Relaxed structures: Sc3InN4

In Sc3InN4, a fraction x of the In atoms was replaced by Al. Every composition used one cell of 16 atoms with 2 of these sites, and the atoms and the lattice relaxed.

Sc3AlN4 (P21/m), relaxed in PBE (VASP):
{"group": "P2_1/m", "cell": {"a": 5.421, "b": 3.124, "c": 10.348, "beta": 99.59}, "sites": [["Al", "2e", 0.3778, 0.75, 0.3796], ["N", "2e", 0.0042, 0.75, 0.2565], ["N", "2e", 0.2518, 0.75, 0.9996], ["N", "2e", 0.2691, 0.25, 0.495], ["N", "2e", 0.4935, 0.25, 0.2601], ["Sc", "2e", 0.1259, 0.25, 0.1295], ["Sc", "2e", 0.1305, 0.75, 0.6204], ["Sc", "2e", 0.3769, 0.25, 0.8711]]}
